Monoclinic Ta3NbC2 from first principles

The starting structure is that of Ta2C (P-3m1), with 1/4 of the Ta replaced by Nb in one ordered arrangement.

How was it computed?
We optimised the atoms and lattice with plane-wave r2SCAN in our DFT code, keeping the symmetry. For comparison we relaxed it with PBEsol (our DFT code).

Computing times, on virtual CPUs of a shared AMD EPYC server
Method | k-points | One run
r2SCAN (our DFT code) | 8×12×7 | 1.8 min on 1 CPU
PBEsol (our DFT code) | 8×12×7 | 72 s on 1 CPU
SCAN (VASP) | 8×12×7 | not given
HSE06 (our DFT code) | 7×10×6 | 83 s on 4 CPUs
PBEsol+DMFT (w2dynamics) | 12×8×6 | not given
One run is the wall time to compute the 6-atom cell from scratch, at fixed geometry with those k-points, plus any analysis of its bands, orbitals and charges, which differs between methods. DMFT's k-points and times are for primitive cells, which can have fewer atoms, and one run covers its bands and all the iterations of its loop.

The formation energy's elemental references include diamond-cubic C. The plasma energy is the unscreened one, from the bands' slopes on the Fermi surface, which was sampled on a fine grid of its own, and not on the k-mesh. It is not the plasmon's energy, which is shifted by transitions between bands. Among metals that have been measured, Drude fits to optical data mostly come within 10% of such values for simple and noble metals. They are up to about 40% lower for transition metals and their compounds, and lower still for strongly correlated ones. The mean over directions is a root mean square. Spin-orbit coupling can matter with Ta: in tests on metals with 5d elements, it lowered the plasma energy by 5% typically and 17% at most. The resistivity is only the part that phonons cause in a perfect, ordered crystal, by the Boltzmann equation with harmonic phonons and no thermal expansion. In tests, half of 74 compounds measured 1.1 to 2 times r2SCAN's value, or 1.2 to 2.1 times PBEsol's, in part from their defects. A quarter measured more, carbides often several times as much, and a few about a third less than was computed. Spin-orbit coupling is left out, and can matter with Ta: in tests with Ta, W, Re, Ir and Pt, leaving it out put the resistivity 4 to 36% low. The mean over directions is the inverse of the mean conductivity, and is near a polycrystal's value.

Where are the atoms?
data_Ta3NbC2
_symmetry_space_group_name_H-M 'Pm'
_symmetry_Int_Tables_number 6
_cell_length_a 4.952
_cell_length_b 3.117
_cell_length_c 5.398
_cell_angle_alpha 90
_cell_angle_beta 90.03
_cell_angle_gamma 90
loop_
_atom_site_label
_atom_site_fract_x
_atom_site_fract_y
_atom_site_fract_z
C1 0.9996 0 0.0017
C2 0.9983 0.5 0.4983
Nb1 0.2532 0 0.6663
Ta1 0.7494 0.5 0.8333
Ta2 0.253 0.5 0.167
Ta3 0.7465 0 0.3333

What is known of its stability?
At 0 K, r2SCAN finds no imaginary vibration in a supercell of 96 atoms.

What does the calculation predict?
Method | Formation energy (eV/atom) | Volume per atom (Å³) | Resistivity from phonons at 300 K (mean over directions), in μΩ cm | Drude plasma energy (mean over directions), in eV
r2SCAN | −0.705 | 13.88 | 16.2 | 3.57
PBEsol | −0.639 | 13.66 | 17.4 | 3.32

It has no band gap in r2SCAN, and the states at the Fermi level are mainly Ta d and Nb d. It has none in HSE06 either. Dynamical mean-field theory (PBEsol+DMFT in w2dynamics; U = 3 eV and J = 0.48 eV on Nb d) describes the paramagnet at 600 K. Such results depend on U and J. The paramagnet is a Fermi liquid. It has a mass enhancement of 1.0 and no large unscreened d moment.